Relaxed structures: H5As3O10

One point defect at a time was put into H5As3O10: H vacancy (site 1 of 3); O vacancy (site 2 of 5); Xe interstitial. The perfect cell has 36 atoms. Its lattice was held, and the atoms relaxed.

H5As3O10 (P-1), relaxed in r2SCAN+D3(BJ) (VASP):
{"group": "P-1", "cell": {"a": 4.681, "b": 5.65, "c": 7.122, "alpha": 100.68, "beta": 97.44, "gamma": 101.52}, "sites": [["As", "1h", 0.5, 0.5, 0.5], ["As", "2i", 0.1076, 0.761, 0.7722], ["H", "1c", 0, 0.5, 0], ["H", "2i", 0.221, 0.1695, 0.8972], ["H", "2i", 0.4427, 0.799, 0.3262], ["O", "2i", 0.0051, 0.2949, 0.0211], ["O", "2i", 0.1798, 0.2329, 0.3987], ["O", "2i", 0.3133, 0.6976, 0.3939], ["O", "2i", 0.3246, 0.0566, 0.8194], ["O", "2i", 0.3339, 0.5656, 0.7232]]}

A neutral H vacancy (site 1 of 3) in H5As3O10 (P-1), 36-atom cell, spin-polarized, relaxed in r2SCAN+D3(BJ) (VASP):
35
Lattice="-3.5361 -5.5459 0.0467 3.8673 -1.5332 6.8329 -5.8246 5.5189 0.0957" pbc="T T T"
H -4.058 -2.894 0.079
H -5.336 3.048 0.111
O -3.811 -3.964 0.203
O -5.025 1.621 0.219
H -5.587 -1.121 0.784
O -1.716 -0.549 1.222
O -6.26 -0.622 1.345
As -5.62 0.954 1.626
As -0.924 0.959 1.594
O -2.282 1.932 1.918
O -1.138 -3.604 1.95
H -2.668 -1.725 2.259
H -3.757 3.915 2.3
O 0.263 0.595 2.746
O -3.201 -2.377 2.759
O -4.43 0.668 2.827
O -4.315 3.248 2.761
As -2.145 -3.6 3.493
As -3.338 1.99 3.509
O -1.169 -4.857 4.234
O -1.073 -2.256 4.168
O -2.293 0.766 4.23
O -2.196 3.317 4.152
H -1.738 -5.498 4.721
H -2.821 0.073 4.689
O -3.223 -3.566 5.031
O -4.354 2.032 5.057
As -4.516 -2.518 5.354
As 0.138 -2.503 5.352
O -3.851 -0.959 5.642
O 0.73 -0.918 5.646
H -4.496 -0.453 6.213
H 0.033 -0.426 6.205
O -0.473 -3.148 6.774
O -1.624 2.537 6.805

A neutral H vacancy (site 1 of 3) in H5As3O10 (P-1), 36-atom cell, spin-polarized, relaxed in rev-vdW-DF2 (VASP):
35
Lattice="-3.5339 -5.5593 0.0501 3.9563 -1.5984 6.9581 -5.9397 5.6075 0.0539" pbc="T T T"
H -4.081 -2.927 0.096
H -5.432 3.092 0.066
O -3.804 -3.975 0.223
O -5.072 1.69 0.199
H -5.641 -1.083 0.74
O -1.768 -0.569 1.231
O -6.335 -0.587 1.314
As -0.954 0.907 1.612
As -5.687 1.01 1.621
O -2.307 1.962 1.933
O -1.111 -3.611 1.96
H -2.644 -1.693 2.291
H -3.793 3.965 2.302
O -3.191 -2.353 2.806
O 0.257 0.574 2.791
O -4.491 0.681 2.846
O -4.369 3.301 2.781
As -2.13 -3.607 3.531
As -3.386 2.021 3.551
O -5.754 -2.184 4.24
O -1.03 -2.248 4.227
O -1.136 -4.885 4.282
O -2.322 0.783 4.285
H -1.717 -5.531 4.781
H -2.862 0.09 4.762
O -3.212 -3.584 5.11
O -4.412 2.058 5.12
As -4.526 -2.518 5.417
As 0.173 -2.543 5.446
O -3.853 -0.938 5.74
O 0.8 -0.942 5.749
H -4.519 -0.444 6.327
H 0.097 -0.443 6.316
O -0.462 -3.205 6.875
O -1.648 2.534 6.885

A neutral O vacancy (site 2 of 5) in H5As3O10 (P-1), 36-atom cell, relaxed in r2SCAN+D3(BJ) (VASP):
35
Lattice="-3.5361 -5.5459 0.0467 3.8673 -1.5332 6.8329 -5.8246 5.5189 0.0957" pbc="T T T"
O -3.892 -4.048 0.142
O -5.002 1.569 0.149
H -5.578 -1.153 0.739
O -6.26 -0.648 1.284
H -1.432 -0.545 1.333
As -0.969 0.856 1.549
As -5.616 0.929 1.563
O -1.108 -3.592 1.885
O -2.244 1.933 1.897
H -3.735 3.888 2.25
O -3.258 -4.844 2.744
O -3.115 -2.274 2.711
O -4.41 0.637 2.746
O -4.294 3.231 2.727
H -2.828 -1.397 3.019
As -2.12 -3.562 3.431
As -3.306 1.959 3.432
O -1.012 -2.243 4.125
O -2.301 0.659 4.123
O -2.172 3.269 4.126
O -1.144 -4.833 4.164
H -1.704 -5.478 4.652
H -2.821 0.117 4.758
O -3.168 -3.548 5.014
O -4.323 1.969 4.993
As -4.501 -2.553 5.338
As 0.181 -2.558 5.314
O -3.877 -0.978 5.645
O 0.829 -0.998 5.67
H -4.56 -0.491 6.192
H 0.113 -0.491 6.187
O -0.444 -3.195 6.729
O -1.652 2.465 6.75
H -0.222 -4.513 6.877
H -1.448 1.449 6.886

A neutral O vacancy (site 2 of 5) in H5As3O10 (P-1), 36-atom cell, relaxed in rev-vdW-DF2 (VASP):
35
Lattice="-3.5339 -5.5593 0.0501 3.9563 -1.5984 6.9581 -5.9397 5.6075 0.0539" pbc="T T T"
O -3.877 -4.027 0.145
O -5.052 1.631 0.133
H -5.651 -1.122 0.708
O -6.351 -0.616 1.254
H -1.438 -0.559 1.314
As -0.977 0.865 1.554
As -5.686 0.979 1.559
O -1.084 -3.605 1.908
O -2.278 1.957 1.891
H -3.779 3.934 2.252
O -4.349 3.279 2.749
O -3.265 -4.879 2.789
O -3.101 -2.258 2.765
O -4.479 0.643 2.768
H -2.785 -1.381 3.087
As -2.103 -3.581 3.487
As -3.347 1.982 3.457
O -1.114 -4.875 4.226
O -0.969 -2.243 4.195
O -2.338 0.652 4.156
O -2.19 3.314 4.157
H -1.685 -5.517 4.734
H -2.877 0.12 4.809
O -3.16 -3.572 5.101
O -4.371 1.993 5.054
As -4.516 -2.558 5.403
As 0.231 -2.598 5.403
O -3.882 -0.964 5.742
O 0.893 -1.02 5.786
H -4.585 -0.48 6.3
H 0.159 -0.514 6.309
O -0.407 -3.245 6.838
O -1.703 2.458 6.818
H -0.149 -4.535 6.996
H -1.456 1.437 6.967
